Relaxed structures: Ni2CuAl3

One point defect at a time was put into Ni2CuAl3: Al-on-Ni antisite (site 1 of 2); Cu-on-Ni antisite (site 2 of 2); O interstitial. The perfect cell has 24 atoms. Its lattice was held, and the atoms relaxed.

Ni2CuAl3 (P21/m), relaxed in r2SCAN+rVV10:
{"group": "P2_1/m", "cell": {"a": 5.002, "b": 4.074, "c": 7.068, "beta": 90.05}, "sites": [["Al", "2e", 0.1633, 0.75, 0.088], ["Al", "2e", 0.1652, 0.25, 0.5785], ["Al", "2e", 0.4973, 0.25, 0.2591], ["Cu", "2e", 0.3333, 0.25, 0.9159], ["Ni", "2e", 0.0047, 0.75, 0.7511], ["Ni", "2e", 0.3297, 0.75, 0.416]]}

A neutral Al-on-Ni antisite (site 1 of 2) in Ni2CuAl3 (P21/m), 24-atom cell, relaxed in r2SCAN:
24
Lattice="5.013 -4.0829 0.0021 -5.013 -4.0829 -0.0021 -0.003 4.0829 -7.0832" pbc="T T T"
Cu 1.636 -1.059 -6.487
Cu -3.377 -0.983 -6.489
Al -0.856 -0.954 -6.52
Al -0.856 2.995 -6.52
Al 0.001 -3.062 -5.251
Ni 0.012 1.021 -5.336
Al 2.418 1.021 -5.277
Al -2.402 1.021 -5.22
Ni -1.597 -1.092 -4.179
Ni 3.417 -0.949 -4.177
Al -4.142 -1.113 -4.05
Al 0.872 -0.928 -4.048
Ni 1.58 -3.062 -3.018
Al -0.842 1.021 -2.985
Ni -3.312 -3.062 -2.926
Al -0.871 -3.062 -2.846
Ni -0.009 -5.114 -1.752
Al 2.505 -1.059 -1.845
Al -2.508 -0.982 -1.847
Ni -0.009 -1.011 -1.752
Al -4.189 -3.062 -0.7
Cu -1.736 -3.062 -0.571
Al 0.833 -3.062 -0.636
Cu 3.369 -3.062 -0.572

A neutral Al-on-Ni antisite (site 1 of 2) in Ni2CuAl3 (P21/m), 24-atom cell, relaxed in PBEsol:
24
Lattice="5.01 -4.0804 0.0022 -5.01 -4.0804 -0.0022 -0.0032 4.0804 -7.0797" pbc="T T T"
Cu 1.634 -1.06 -6.485
Cu -3.376 -0.981 -6.487
Al -0.858 -0.953 -6.519
Al -0.858 2.994 -6.519
Ni 0.011 1.02 -5.337
Al 2.414 1.02 -5.278
Al 0 -3.06 -5.246
Al -2.401 1.02 -5.215
Ni -1.593 -1.095 -4.178
Ni 3.417 -0.945 -4.175
Al -4.137 -1.115 -4.048
Al 0.873 -0.925 -4.045
Ni 1.575 -3.06 -3.015
Al -0.841 1.02 -2.984
Ni -3.305 -3.06 -2.923
Al -0.872 -3.06 -2.839
Ni -0.007 -5.111 -1.751
Al 2.505 -1.06 -1.845
Al -2.505 -0.98 -1.847
Ni -0.007 -1.01 -1.751
Al -4.188 -3.06 -0.7
Cu -1.741 -3.06 -0.567
Al 0.833 -3.06 -0.634
Cu 3.367 -3.06 -0.574

A neutral Al-on-Ni antisite (site 1 of 2) in Ni2CuAl3 (P21/m), 24-atom cell, relaxed in r2SCAN+rVV10:
24
Lattice="5.0019 -4.0739 0.0021 -5.0019 -4.0739 -0.0021 -0.003 4.0739 -7.0676" pbc="T T T"
Cu 1.632 -1.056 -6.472
Cu -3.37 -0.981 -6.474
Al -0.855 -0.952 -6.506
Al -0.855 2.989 -6.506
Ni 0.012 1.018 -5.324
Al 2.413 1.018 -5.267
Al 0.001 -3.055 -5.241
Al -2.398 1.018 -5.21
Ni -1.594 -1.089 -4.168
Ni 3.407 -0.948 -4.166
Al -4.132 -1.11 -4.041
Al 0.869 -0.927 -4.039
Ni 1.579 -3.055 -3.01
Al -0.841 1.018 -2.978
Ni -3.304 -3.055 -2.921
Al -0.868 -3.055 -2.84
Al 2.5 -1.056 -1.84
Al -2.502 -0.981 -1.842
Ni -0.008 -5.102 -1.748
Ni -0.008 -1.009 -1.748
Al -4.179 -3.055 -0.699
Cu -1.731 -3.055 -0.571
Al 0.832 -3.055 -0.634
Cu 3.362 -3.055 -0.571

A neutral Cu-on-Ni antisite (site 2 of 2) in Ni2CuAl3 (P21/m), 24-atom cell, relaxed in r2SCAN:
24
Lattice="5.013 -4.0829 0.0021 -5.013 -4.0829 -0.0021 -0.003 4.0829 -7.0832" pbc="T T T"
Cu -3.343 -1.021 -6.492
Al -0.819 -1.026 -6.458
Cu 1.67 -1.021 -6.49
Al 4.194 -1.015 -6.455
Ni 0.02 -3.062 -5.32
Al 2.527 -3.062 -5.278
Ni 0.005 1.021 -5.323
Al -2.497 -3.062 -5.248
Al -4.198 -1.047 -4.116
Ni -1.66 -1.018 -4.135
Al 0.815 -0.995 -4.114
Ni 3.353 -1.024 -4.132
Al -0.859 -3.062 -2.991
Cu 1.649 -3.062 -2.953
Al -0.804 1.021 -2.983
Ni -3.36 -3.062 -2.95
Ni -0.021 -5.101 -1.762
Al -2.511 -1.047 -1.823
Ni -0.021 -1.023 -1.762
Al 2.502 -0.995 -1.821
Al -4.193 -3.062 -0.624
Cu -1.653 -3.062 -0.592
Al 0.813 -3.062 -0.593
Cu 3.344 -3.062 -0.589

A neutral Cu-on-Ni antisite (site 2 of 2) in Ni2CuAl3 (P21/m), 24-atom cell, relaxed in PBEsol:
24
Lattice="5.01 -4.0804 0.0022 -5.01 -4.0804 -0.0022 -0.0032 4.0804 -7.0797" pbc="T T T"
Cu -3.342 -1.02 -6.488
Al -0.82 -1.027 -6.454
Cu 1.668 -1.02 -6.486
Al 4.19 -1.014 -6.452
Ni 0.023 -3.06 -5.319
Al -2.485 1.02 -5.278
Ni 0.005 1.02 -5.322
Al -2.496 -3.06 -5.246
Al 0.813 -5.127 -4.111
Ni -1.662 -1.016 -4.133
Al 0.813 -0.994 -4.111
Ni 3.348 -1.024 -4.131
Al -0.857 -3.06 -2.99
Cu 1.649 -3.06 -2.952
Al -0.803 1.02 -2.981
Ni -3.357 -3.06 -2.947
Ni -0.021 -5.097 -1.759
Al -2.509 -1.046 -1.821
Ni -0.021 -1.023 -1.759
Al 2.501 -0.995 -1.819
Al -4.189 -3.06 -0.624
Cu -1.651 -3.06 -0.593
Al 0.813 -3.06 -0.593
Cu 3.342 -3.06 -0.59

A neutral Cu-on-Ni antisite (site 2 of 2) in Ni2CuAl3 (P21/m), 24-atom cell, relaxed in r2SCAN+rVV10:
24
Lattice="5.0019 -4.0739 0.0021 -5.0019 -4.0739 -0.0021 -0.003 4.0739 -7.0676" pbc="T T T"
Cu -3.337 -1.018 -6.477
Cu 1.665 -1.018 -6.475
Al -0.818 -1.024 -6.444
Al 4.184 -1.013 -6.442
Ni 0.02 -3.055 -5.308
Al 2.521 -3.055 -5.267
Ni 0.005 1.018 -5.311
Al -2.492 -3.055 -5.238
Al -4.189 -1.044 -4.107
Ni -1.657 -1.015 -4.125
Al 0.813 -0.993 -4.105
Ni 3.345 -1.022 -4.123
Al -0.857 -3.055 -2.984
Al -0.803 1.018 -2.976
Ni -3.353 -3.055 -2.943
Cu 1.645 -3.055 -2.947
Ni -0.02 -5.09 -1.758
Al -2.505 -1.044 -1.818
Ni -0.02 -1.021 -1.758
Al 2.497 -0.993 -1.815
Al -4.182 -3.055 -0.622
Cu -1.649 -3.055 -0.591
Al 0.812 -3.055 -0.591
Cu 3.337 -3.055 -0.588

A neutral O interstitial in Ni2CuAl3 (P21/m), 24-atom cell, relaxed in r2SCAN:
25
Lattice="5.013 -4.0829 0.0021 -5.013 -4.0829 -0.0021 -0.003 4.0829 -7.0832" pbc="T T T"
Al -0.824 -1.052 -6.46
Cu 1.654 -0.979 -6.488
Al -0.835 2.928 -6.43
Cu -3.424 -0.89 -6.168
Ni -0.059 -3.12 -5.361
Al 2.507 -3.024 -5.287
Ni 0.029 0.961 -5.3
Al 2.476 0.956 -5.166
Ni -1.738 -1.034 -4.207
Al 0.744 -1.076 -4.11
Ni 3.298 -1.092 -4.124
Al 0.714 -5.182 -4.028
Ni 1.544 -3.146 -3.121
Al -0.89 -3.083 -3.017
Al -0.918 0.974 -2.995
Ni -3.462 -3.129 -2.902
Al 2.462 -1.009 -1.952
Al -2.618 -1.055 -1.88
Ni -0.236 -1.033 -1.861
Ni -0.069 -5.121 -1.751
Cu -1.712 -3.105 -0.655
Al 0.698 -3.125 -0.658
Al -4.183 -3.078 -0.61
O 2.096 -2.032 -0.571
Cu 3.528 -3.346 -0.517

A neutral O interstitial in Ni2CuAl3 (P21/m), 24-atom cell, relaxed in PBEsol:
25
Lattice="5.01 -4.0804 0.0022 -5.01 -4.0804 -0.0022 -0.0032 4.0804 -7.0797" pbc="T T T"
Al -0.837 -1.061 -6.463
Cu 1.648 -0.971 -6.487
Al -0.829 2.914 -6.43
Cu -3.421 -0.885 -6.153
Ni -0.053 -3.128 -5.361
Al 2.506 -3.015 -5.284
Ni 0.03 0.956 -5.3
Al 2.475 0.965 -5.174
Ni -1.736 -1.023 -4.194
Al 0.739 -1.073 -4.114
Ni 3.29 -1.084 -4.127
Al 0.708 -5.178 -4.02
Ni 1.534 -3.134 -3.117
Al -0.896 -3.082 -3.022
Al 4.087 -3.1 -2.986
Ni -3.461 -3.122 -2.907
Al 2.446 -1.013 -1.955
Al 2.39 -5.129 -1.874
Ni -0.235 -1.038 -1.863
Ni -0.071 -5.121 -1.746
Cu -1.708 -3.112 -0.662
Al 0.701 -3.116 -0.667
Al -4.169 -3.083 -0.611
Cu 3.54 -3.358 -0.514
O 2.123 -2.033 -0.543

A neutral O interstitial in Ni2CuAl3 (P21/m), 24-atom cell, relaxed in r2SCAN+rVV10:
25
Lattice="5.0019 -4.0739 0.0021 -5.0019 -4.0739 -0.0021 -0.003 4.0739 -7.0676" pbc="T T T"
Cu 1.648 -0.977 -6.473
Al -0.827 -1.052 -6.447
Al -0.834 2.921 -6.418
Cu -3.417 -0.888 -6.154
Ni -0.057 -3.115 -5.348
Al 2.501 -3.017 -5.275
Ni 0.028 0.959 -5.289
Al 2.471 0.956 -5.159
Ni -1.734 -1.03 -4.193
Al 0.743 -1.073 -4.103
Ni 3.29 -1.087 -4.118
Al 0.712 -5.169 -4.019
Ni 1.541 -3.137 -3.111
Al -0.889 -3.076 -3.01
Al -0.917 0.973 -2.987
Ni -3.455 -3.119 -2.899
Al -2.611 -1.052 -1.873
Ni -0.231 -1.032 -1.856
Al 2.455 -1.005 -1.949
Ni -0.07 -5.112 -1.747
Cu -1.708 -3.1 -0.653
Al 0.696 -3.12 -0.656
Al -4.172 -3.073 -0.609
O 2.094 -2.029 -0.568
Cu 3.523 -3.338 -0.518
